Relaxed structures: Cd3Hg2Zn3S8

One point defect at a time was put into Cd3Hg2Zn3S8: Cd-on-Zn antisite (site 3 of 3); Cd interstitial. The perfect cell has 48 atoms. Its lattice was held, and the atoms relaxed.

A neutral Cd-on-Zn antisite (site 3 of 3) in Cd3Hg2Zn3S8 (P3m1), 48-atom cell, relaxed in HSE06:
{"group": "P31m", "cell": {"a": 6.992, "c": 26.626}, "sites": [["Cd", "1a", 0, 0, 0.2554], ["Cd", "1a", 0, 0, 0.49], ["Cd", "1a", 0, 0, 0.7539], ["Cd", "2b", "1/3", "2/3", 0.4925], ["Cd", "2b", "1/3", "2/3", 0.7537], ["Cd", "3c", 0, 0.3379, 0.1295], ["Hg", "1a", 0, 0, 0.9988], ["Hg", "2b", "1/3", "2/3", 0.9966], ["Hg", "3c", 0, 0.3327, 0.6218], ["S", "1a", 0, 0, 0.1608], ["S", "1a", 0, 0, 0.3945], ["S", "1a", 0, 0, 0.6591], ["S", "1a", 0, 0, 0.9028], ["S", "2b", "1/3", "2/3", 0.1664], ["S", "2b", "1/3", "2/3", 0.3974], ["S", "2b", "1/3", "2/3", 0.6587], ["S", "2b", "1/3", "2/3", 0.9017], ["S", "3c", 0, 0.3314, 0.5269], ["S", "3c", 0, 0.3356, 0.0345], ["S", "3c", 0, 0.6471, 0.2824], ["S", "3c", 0, 0.6667, 0.7887], ["Zn", "2b", "1/3", "2/3", 0.2545], ["Zn", "3c", 0, 0.662, 0.3702], ["Zn", "3c", 0, 0.6678, 0.8766]]}

A neutral Cd-on-Zn antisite (site 3 of 3) in Cd3Hg2Zn3S8 (P3m1), 48-atom cell, relaxed in PBEsol:
{"group": "P31m", "cell": {"a": 6.904, "c": 26.418}, "sites": [["Cd", "1a", 0, 0, 0.2556], ["Cd", "1a", 0, 0, 0.4889], ["Cd", "1a", 0, 0, 0.7539], ["Cd", "2b", "1/3", "2/3", 0.4917], ["Cd", "2b", "1/3", "2/3", 0.7536], ["Cd", "3c", 0, 0.3385, 0.1297], ["Hg", "1a", 0, 0, 0.9986], ["Hg", "2b", "1/3", "2/3", 0.996], ["Hg", "3c", 0, 0.3326, 0.6212], ["S", "1a", 0, 0, 0.1612], ["S", "1a", 0, 0, 0.3937], ["S", "1a", 0, 0, 0.6595], ["S", "1a", 0, 0, 0.9028], ["S", "2b", "1/3", "2/3", 0.1673], ["S", "2b", "1/3", "2/3", 0.3968], ["S", "2b", "1/3", "2/3", 0.6591], ["S", "2b", "1/3", "2/3", 0.9014], ["S", "3c", 0, 0.331, 0.5265], ["S", "3c", 0, 0.336, 0.0351], ["S", "3c", 0, 0.6462, 0.2825], ["S", "3c", 0, 0.6666, 0.7893], ["Zn", "2b", "1/3", "2/3", 0.2548], ["Zn", "3c", 0, 0.662, 0.3702], ["Zn", "3c", 0, 0.668, 0.8769]]}

A neutral Cd-on-Zn antisite (site 3 of 3) in Cd3Hg2Zn3S8 (P3m1), 48-atom cell, relaxed in r2SCAN:
{"group": "P31m", "cell": {"a": 6.955, "c": 26.667}, "sites": [["Cd", "1a", 0, 0, 0.2558], ["Cd", "1a", 0, 0, 0.4885], ["Cd", "1a", 0, 0, 0.754], ["Cd", "2b", "1/3", "2/3", 0.4916], ["Cd", "2b", "1/3", "2/3", 0.7537], ["Cd", "3c", 0, 0.3386, 0.1298], ["Hg", "1a", 0, 0, 0.9986], ["Hg", "2b", "1/3", "2/3", 0.9958], ["Hg", "3c", 0, 0.3325, 0.621], ["S", "1a", 0, 0, 0.1615], ["S", "1a", 0, 0, 0.3934], ["S", "1a", 0, 0, 0.6597], ["S", "1a", 0, 0, 0.9027], ["S", "2b", "1/3", "2/3", 0.1676], ["S", "2b", "1/3", "2/3", 0.3968], ["S", "2b", "1/3", "2/3", 0.6593], ["S", "2b", "1/3", "2/3", 0.9013], ["S", "3c", 0, 0.3308, 0.5264], ["S", "3c", 0, 0.3362, 0.0353], ["S", "3c", 0, 0.6452, 0.2827], ["S", "3c", 0, 0.6666, 0.7896], ["Zn", "2b", "1/3", "2/3", 0.2548], ["Zn", "3c", 0, 0.6614, 0.3698], ["Zn", "3c", 0, 0.6681, 0.8767]]}

A neutral Cd interstitial in Cd3Hg2Zn3S8 (P3m1), 48-atom cell, relaxed in HSE06:
49
Lattice="6.055 3.4959 0 0 -6.9917 0 0 0 -26.626" pbc="T T T"
Hg 4.06 -4.6 -26.592
Hg 1.991 -1.099 -26.596
Hg 0.004 -4.574 -26.541
S 4.073 -4.601 -24.078
S 1.993 -1.101 -24.082
S 0.011 -4.601 -24.03
Zn 2.07 -5.772 -23.395
Zn 4.002 -2.274 -23.409
Zn 0.009 -2.272 -23.298
S 2.187 -5.712 -21.087
S 3.883 -2.199 -21.114
S 0.002 -2.315 -20.934
Cd 0.011 -4.752 -20.331
Cd 4.145 -4.428 -19.985
Cd 1.91 -0.954 -19.967
S 5.953 -3.011 -18.381
S 3.181 -4.957 -17.523
S 2.713 -1.43 -17.506
Hg 4.949 -0.667 -16.964
Hg 1.26 -3.187 -16.598
Cd 1.553 0.499 -16.418
Hg 4.759 -4.112 -16.028
S 0.081 -6.901 -14.154
S 3.96 0.07 -14.023
S 2.027 -3.473 -13.941
Cd 2.095 -1.196 -12.967
Cd 5.977 -1.005 -13.048
Cd 3.935 -4.718 -12.896
S 1.994 -1.091 -10.459
S 6.04 -1.11 -10.505
S 4.046 -4.583 -10.423
Zn 1.994 -5.755 -9.753
Zn 0.002 -2.287 -9.747
Zn 4.03 -2.238 -9.748
S 2.007 -5.758 -7.427
S 4.03 -2.259 -7.423
S 6.05 1.227 -7.422
Zn 4.028 -4.595 -6.737
Zn 2.011 -1.098 -6.731
Zn 6.048 -1.097 -6.729
S 4.03 -4.595 -4.418
S 2.015 -1.098 -4.413
S 6.05 -1.094 -4.414
Cd 2.014 -3.429 -3.463
Cd 6.048 -3.426 -3.477
Cd 4.033 0.068 -3.462
S 2.023 -3.437 -0.954
S 6.052 -3.4 -0.97
S 4.035 0.057 -0.953

A neutral Cd interstitial in Cd3Hg2Zn3S8 (P3m1), 48-atom cell, relaxed in PBEsol:
49
Lattice="5.9792 3.4521 0 0 -6.9042 0 0 0 -26.418" pbc="T T T"
Hg 4.008 -4.529 -26.366
Hg 1.961 -1.073 -26.375
Hg 0 -4.505 -26.322
S 4.015 -4.525 -23.872
S 1.963 -1.071 -23.879
S 0.004 -4.529 -23.83
Zn 2.032 -5.683 -23.207
Zn 3.95 -2.226 -23.218
Zn 0.004 -2.23 -23.118
S 2.15 -5.62 -20.92
S 3.818 -2.137 -20.941
S 5.973 1.19 -20.785
Cd 0.001 -4.655 -20.135
Cd 4.08 -4.35 -19.825
Cd 1.87 -0.923 -19.777
S 5.896 -2.991 -18.257
S 3.205 -4.992 -17.407
S 2.648 -1.457 -17.353
Hg 4.88 -0.698 -16.818
Hg 1.277 -3.245 -16.406
Cd 1.529 0.48 -16.232
Hg 4.735 -4.061 -15.91
S 0.084 -6.822 -13.989
S 3.905 0.057 -13.983
S 2.013 -3.449 -13.822
Cd 2.088 -1.186 -12.852
Cd 5.887 -0.991 -12.936
Cd 3.933 2.227 -12.81
S 1.97 -1.077 -10.37
S 5.961 -1.094 -10.421
S 3.996 -4.528 -10.348
Zn 1.973 -5.678 -9.692
Zn 3.978 -2.213 -9.681
Zn 5.977 1.194 -9.678
S 1.98 -5.682 -7.384
S 3.977 -2.23 -7.376
S 5.972 1.215 -7.374
Zn 3.975 -4.536 -6.702
Zn 1.985 -1.081 -6.698
Zn 5.97 -1.082 -6.696
S 3.975 -4.534 -4.409
S 1.988 -1.079 -4.406
S 5.972 -1.075 -4.406
Cd 5.97 -3.379 -3.462
Cd 1.985 -3.381 -3.445
Cd 3.98 0.071 -3.442
S 1.995 -3.383 -0.961
S 5.972 -3.344 -0.979
S 3.98 0.069 -0.958

A neutral Cd interstitial in Cd3Hg2Zn3S8 (P3m1), 48-atom cell, relaxed in r2SCAN:
49
Lattice="6.0236 3.4777 0 0 -6.9554 0 0 0 -26.6675" pbc="T T T"
Hg 4.045 -4.56 -26.616
Hg 0.003 -4.533 -26.563
Hg 1.977 -1.08 -26.62
S 0.012 -4.561 -24.056
S 4.056 -4.557 -24.104
S 1.984 -1.078 -24.107
Zn 2.061 -5.723 -23.431
Zn 3.983 -2.242 -23.437
Zn 0.01 -2.246 -23.333
S 3.859 -2.161 -21.153
S 2.186 -5.659 -21.14
S 0.003 -2.288 -20.99
Cd 0.017 -4.707 -20.339
Cd 4.127 -4.383 -20.008
Cd 1.895 -0.925 -19.99
S 5.956 -3.014 -18.429
S 3.195 -4.998 -17.57
S 2.682 -1.474 -17.529
Hg 4.911 -0.731 -16.967
Hg 1.224 -3.205 -16.6
Cd 1.546 0.472 -16.406
Hg 4.721 -4.122 -16.037
S 0.076 -6.878 -14.158
S 3.927 0.061 -14.065
S 2.024 -3.473 -13.953
Cd 5.936 -1.006 -13.054
Cd 2.084 -1.201 -12.964
Cd 3.938 2.252 -12.899
S 1.982 -1.086 -10.462
S 6.006 -1.104 -10.514
S 4.026 -4.56 -10.427
Zn 1.983 -5.723 -9.765
Zn 0 -2.277 -9.754
Zn 4.009 -2.226 -9.756
S 1.995 -5.726 -7.451
S 4.007 -2.246 -7.445
S 6.017 1.222 -7.443
Zn 4.005 -4.569 -6.76
Zn 2 -1.09 -6.755
Zn 6.015 -1.09 -6.752
S 4.006 -4.568 -4.459
S 2.004 -1.088 -4.454
S 6.018 -1.084 -4.455
Cd 2.001 -3.407 -3.479
Cd 6.016 -3.405 -3.497
Cd 4.011 0.072 -3.477
S 2.014 -3.406 -0.977
S 6.022 -3.364 -0.997
S 4.014 0.07 -0.975
